Relaxed structures from a DFT study of B on As's site in InAs (F-43m)

They can include metastable forms, forms that only their symmetry keeps from distorting, and reference structures, such as a clean host or a free molecule. Many lattices were held, and may come from another functional.

A supercell with the defect (31 As, 1 B and 32 In atoms, charge -2), relaxed in r2SCAN:
64
Lattice="0 12.2627 0 -12.2627 0 0 0 0 12.2627" pbc="T T T"
In -6.163 -0.001 0.002
In -3.035 3.063 0.002
In -6.152 6.109 0.019
In 0 6.098 0.002
In -9.198 9.226 0.002
In -3.044 9.217 0.02
In -12.048 0.213 0.216
In -9.412 2.851 0.215
B -10.73 1.532 1.534
As -4.599 1.531 1.534
As -7.709 4.552 1.499
As -10.73 7.662 1.534
As -4.599 7.663 1.534
As -1.487 10.773 1.499
As -1.488 4.552 1.569
As -7.71 10.773 1.569
In -9.412 0.214 2.852
In -12.048 2.85 2.852
In -3.045 6.108 3.048
In -6.154 9.217 3.048
In -3.035 -0.001 3.067
In -6.163 3.063 3.066
In -9.198 6.098 3.066
In 0.001 9.226 3.066
As -7.71 1.496 4.555
As -1.488 1.566 4.555
As -10.765 4.552 4.555
As -4.597 4.591 4.594
As -7.671 7.665 4.594
As -1.528 7.66 4.594
As -4.601 10.734 4.594
As -10.695 10.774 4.554
In -6.154 0.017 6.111
In 0.001 -0.001 6.102
In -3.044 3.045 6.111
In -9.198 3.064 6.102
In -12.244 6.108 6.111
In -6.136 6.126 6.128
In -9.216 9.218 6.111
In -3.061 9.201 6.127
As -10.73 1.531 7.666
As -4.599 1.531 7.665
As -7.67 4.591 7.667
As -1.527 4.591 7.664
As -10.73 7.663 7.665
As -4.599 7.663 7.665
As -7.671 10.734 7.664
As -1.527 10.734 7.668
In -9.198 -0.001 9.231
In -3.045 0.017 9.22
In -6.153 3.046 9.22
In 0 3.063 9.23
In -9.216 6.109 9.219
In -3.061 6.126 9.202
In -12.244 9.217 9.22
In -6.136 9.201 9.203
As -4.6 4.591 10.736
As -7.67 7.661 10.737
As -1.528 7.665 10.737
As -4.597 10.734 10.737
As -1.488 1.496 10.777
As -7.709 1.567 10.777
As -10.695 4.552 10.776
As -10.765 10.773 10.777

A supercell with the defect (107 As, 1 B and 108 In atoms, charge -2), relaxed in r2SCAN:
216
Lattice="0 18.3941 0 -18.3941 0 0 0 0 18.3941" pbc="T T T"
In -6.117 0.01 0.01
In -9.212 3.056 0.01
In -12.3 6.095 0.023
In -6.126 6.126 0.002
In -15.339 9.182 0.01
In -9.204 9.191 0.006
In -3.06 9.192 0.002
In -18.384 12.277 0.009
In -12.268 12.268 0.002
In -6.124 12.27 0.004
In -9.202 15.335 0.002
In -3.03 15.364 0.019
In -18.174 0.22 0.213
In -15.549 2.845 0.221
B -16.866 1.529 1.537
As -10.758 1.532 1.534
As -4.572 1.534 1.532
As -13.849 4.545 1.5
As -7.665 4.593 1.533
As -16.862 7.637 1.534
As -10.743 7.652 1.529
As -4.588 7.653 1.538
As -13.801 10.73 1.533
As -7.664 10.731 1.532
As -1.528 10.731 1.533
As -16.861 13.822 1.532
As -10.741 13.807 1.538
As -4.586 13.808 1.528
As -7.664 16.867 1.533
As -1.48 16.914 1.492
As -1.484 4.549 1.57
As -13.846 16.91 1.57
In -15.542 0.22 2.846
In -18.174 2.852 2.846
In -3.032 6.098 3.047
In -12.297 15.363 3.047
In -9.211 0.01 3.056
In -3.015 -0.001 3.067
In -12.309 3.07 3.072
In -6.117 3.057 3.056
In -15.324 6.085 3.072
In -9.203 6.126 3.064
In -18.384 9.184 3.056
In -12.268 9.192 3.064
In -6.125 9.192 3.061
In -15.338 12.277 3.056
In -9.202 12.27 3.061
In -3.059 12.27 3.064
In -6.125 15.335 3.065
In -0.001 15.38 3.067
As -1.48 1.574 4.546
As -16.821 16.914 4.546
As -13.845 1.496 4.55
As -7.664 1.533 4.593
As -16.898 4.549 4.55
As -10.737 4.593 4.593
As -4.59 4.594 4.594
As -13.801 7.658 4.593
As -7.663 7.662 4.596
As -1.528 7.656 4.594
As -16.862 10.731 4.593
As -10.732 10.731 4.596
As -4.595 10.73 4.596
As -13.8 13.804 4.594
As -7.664 13.8 4.596
As -1.525 13.806 4.59
As -10.739 16.866 4.594
As -4.589 16.87 4.591
In -12.297 0.019 6.097
In -6.125 0.001 6.125
In -0.001 -0.001 6.081
In -3.031 3.047 6.096
In -15.323 3.071 6.085
In -9.202 3.064 6.125
In -18.375 6.098 6.097
In -12.266 6.129 6.128
In -6.124 6.124 6.123
In -15.33 9.192 6.125
In -9.198 9.197 6.127
In -3.057 9.19 6.122
In -12.271 12.27 6.123
In -6.129 12.265 6.127
In 0.001 12.27 6.125
In -9.204 15.338 6.123
In -3.06 15.334 6.126
In -15.348 15.364 6.096
As -16.861 1.534 7.638
As -10.741 1.528 7.653
As -4.586 1.538 7.652
As -13.801 4.594 7.657
As -7.664 4.596 7.661
As -1.529 4.594 7.656
As -16.867 7.653 7.653
As -10.731 7.664 7.664
As -4.596 7.662 7.662
As -13.798 10.731 7.661
As -7.664 10.731 7.663
As -1.53 10.73 7.661
As -16.856 13.808 7.652
As -10.733 13.799 7.661
As -4.597 13.798 7.662
As -13.801 16.866 7.656
As -7.665 16.864 7.661
As -1.525 16.87 7.654
In -15.338 0.01 9.183
In -9.202 0.005 9.191
In -3.059 0.001 9.19
In -18.385 3.057 9.183
In -12.269 3.064 9.191
In -6.124 3.062 9.19
In -15.331 6.126 9.191
In -9.199 6.127 9.196
In -3.057 6.124 9.19
In -18.389 9.192 9.191
In -12.267 9.196 9.197
In -6.129 9.195 9.195
In -15.333 12.27 9.19
In -9.199 12.266 9.195
In -3.061 12.265 9.195
In -12.271 15.338 9.19
In -6.129 15.333 9.195
In 0.001 15.335 9.19
As -13.801 1.533 10.73
As -7.664 1.534 10.73
As -1.528 1.533 10.73
As -16.862 4.593 10.73
As -10.734 4.596 10.732
As -4.596 4.596 10.729
As -13.799 7.661 10.732
As -7.665 7.663 10.73
As -1.53 7.662 10.729
As -16.861 10.731 10.73
As -10.731 10.73 10.73
As -4.597 10.731 10.729
As -13.798 13.799 10.729
As -7.664 13.797 10.729
As -1.53 13.8 10.73
As -16.862 16.867 10.73
As -10.733 16.864 10.729
As -4.595 16.864 10.73
In -18.384 0.01 12.277
In -12.268 0.002 12.268
In -6.125 0.005 12.268
In -15.339 3.056 12.277
In -9.204 3.061 12.27
In -3.06 3.064 12.268
In -12.273 6.121 12.272
In -6.131 6.127 12.264
In 0.002 6.126 12.268
In -15.334 9.191 12.27
In -9.2 9.194 12.266
In -3.062 9.197 12.263
In -18.39 12.27 12.268
In -12.267 12.264 12.264
In -6.129 12.266 12.265
In -15.33 15.335 12.268
In -9.198 15.333 12.264
In -3.057 15.338 12.27
As -16.862 1.532 13.823
As -10.743 1.538 13.808
As -4.588 1.528 13.807
As -13.802 4.592 13.807
As -7.666 4.596 13.8
As -1.528 4.593 13.802
As -16.857 7.652 13.808
As -10.734 7.661 13.799
As -4.598 7.664 13.796
As -13.799 10.728 13.799
As -7.665 10.73 13.797
As -1.53 10.731 13.798
As -16.866 13.807 13.807
As -10.731 13.796 13.796
As -4.596 13.799 13.798
As -13.802 16.867 13.802
As -7.664 16.864 13.798
As -1.528 16.866 13.804
In -9.203 0.002 15.334
In -6.126 3.064 15.334
In -9.207 6.122 15.338
In -3.062 6.129 15.331
In -12.273 9.188 15.338
In -6.131 9.196 15.333
In 0.002 9.192 15.334
In -15.33 12.268 15.334
In -9.199 12.264 15.333
In -3.057 12.27 15.337
In -12.266 15.333 15.332
In -6.124 15.338 15.337
In -3.032 0.019 15.362
In -12.3 3.043 15.366
In -0.006 3.07 15.375
In -15.351 6.095 15.365
In -18.375 15.363 15.362
In -15.324 18.389 15.375
As -7.665 1.533 16.867
As -1.485 1.496 16.911
As -13.849 1.566 16.915
As -16.828 4.545 16.915
As -10.742 4.592 16.868
As -4.592 4.594 16.867
As -13.802 7.653 16.868
As -7.666 7.661 16.864
As -1.528 7.658 16.867
As -16.862 10.73 16.867
As -10.734 10.728 16.864
As -4.596 10.731 16.864
As -13.801 13.802 16.867
As -7.664 13.799 16.864
As -1.529 13.805 16.866
As -16.898 16.91 16.911
As -10.737 16.867 16.867
As -4.59 16.866 16.866
In -3.019 3.071 18.389
In -0.006 6.085 18.39
In -15.323 15.375 18.389
In -12.309 18.389 18.39

A supercell with the defect (31 As, 1 B and 32 In atoms, charge -2), relaxed in HSE06 with r2SCAN's correction to the forces for the k-mesh:
64
Lattice="0 12.2189 0 -12.2189 0 0 0 0 12.2189" pbc="T T T"
In -6.141 0.002 0.002
In -3.023 3.055 0.001
In -6.13 6.089 0.017
In 0 6.078 0.001
In -9.166 9.196 0.002
In -3.034 9.186 0.019
In -12.005 0.215 0.215
In -9.381 2.841 0.216
B -10.692 1.528 1.527
As -4.58 1.53 1.527
As -7.679 4.54 1.492
As -10.691 7.638 1.527
As -4.581 7.638 1.527
As -1.483 10.736 1.494
As -1.482 4.54 1.561
As -7.68 10.738 1.561
In -9.379 0.215 2.841
In -12.005 2.84 2.841
In -3.035 6.088 3.038
In -6.132 9.186 3.037
In -3.024 0.001 3.055
In -6.141 3.054 3.055
In -9.165 6.078 3.054
In -0.001 9.194 3.055
As -7.68 1.495 4.537
As -1.483 1.563 4.539
As -10.725 4.54 4.537
As -10.658 10.737 4.537
As -4.58 4.578 4.577
As -7.642 7.64 4.576
As -1.522 7.636 4.577
As -4.584 10.698 4.576
In -6.132 0.018 6.089
In -0.001 0.001 6.08
In -3.035 3.038 6.089
In -9.165 3.055 6.078
In -12.202 6.089 6.089
In -6.115 6.107 6.106
In -9.184 9.187 6.088
In -3.052 9.17 6.106
As -10.691 1.53 7.636
As -4.581 1.528 7.636
As -7.641 4.578 7.637
As -1.522 4.579 7.635
As -10.691 7.639 7.636
As -4.584 7.641 7.638
As -7.643 10.699 7.634
As -1.521 10.698 7.639
In -9.166 0.002 9.196
In -3.034 0.018 9.186
In -6.131 3.037 9.186
In 0 3.055 9.196
In -9.182 6.089 9.185
In -3.052 6.107 9.168
In -12.201 9.185 9.187
In -6.117 9.172 9.172
As -1.482 1.495 10.735
As -7.68 1.564 10.735
As -10.657 4.54 10.734
As -4.582 4.578 10.696
As -7.642 7.637 10.697
As -1.521 7.64 10.697
As -10.725 10.738 10.735
As -4.58 10.699 10.698

A supercell with the defect (31 As, 1 B and 32 In atoms, charge -2), relaxed in PBEsol with r2SCAN's correction to the forces for the k-mesh:
64
Lattice="0 12.2452 0 -12.2452 0 0 0 0 12.2452" pbc="T T T"
In -6.157 0.001 0.003
In -3.029 3.061 0.002
In -6.144 6.101 0.018
In 0 6.089 0.001
In -9.186 9.218 0.002
In -3.041 9.205 0.018
In -12.029 0.219 0.216
In -9.404 2.845 0.22
B -10.717 1.531 1.533
As -4.592 1.532 1.531
As -7.702 4.544 1.491
As -10.714 7.654 1.53
As -4.592 7.655 1.53
As -1.481 10.765 1.489
As -1.482 4.545 1.57
As -7.703 10.765 1.571
In -9.4 0.219 2.845
In -12.029 2.848 2.845
In -3.041 6.102 3.044
In -6.145 9.206 3.044
In -3.027 0.003 3.059
In -6.157 3.06 3.062
In -9.185 6.089 3.061
In -12.243 9.219 3.059
As -7.702 1.493 4.544
As -1.481 1.574 4.542
As -10.754 4.545 4.543
As -10.674 10.766 4.541
As -4.591 4.587 4.585
As -7.66 7.656 4.585
As -1.522 7.655 4.584
As -4.591 10.724 4.583
In -12.244 0.003 6.089
In -6.145 0.018 6.101
In -3.041 3.043 6.102
In -9.186 3.061 6.091
In -12.228 6.102 6.102
In -6.128 6.119 6.119
In -9.203 9.207 6.101
In -3.056 9.19 6.117
As -10.715 1.532 7.654
As -4.592 1.531 7.653
As -7.659 4.587 7.655
As -1.524 4.587 7.652
As -10.714 7.655 7.653
As -4.592 7.657 7.653
As -7.661 10.723 7.652
As -1.522 10.724 7.653
In -9.186 0.002 9.219
In -3.04 0.018 9.206
In -6.145 3.042 9.207
In 0 3.061 9.218
In -9.203 6.102 9.206
In -3.058 6.119 9.188
In -12.227 9.206 9.206
In -6.129 9.19 9.19
As -4.592 4.586 10.72
As -7.66 7.654 10.722
As -1.523 7.655 10.72
As -4.591 10.723 10.722
As -1.482 1.493 10.763
As -7.703 1.572 10.766
As -10.675 4.544 10.763
As -10.754 10.765 10.764
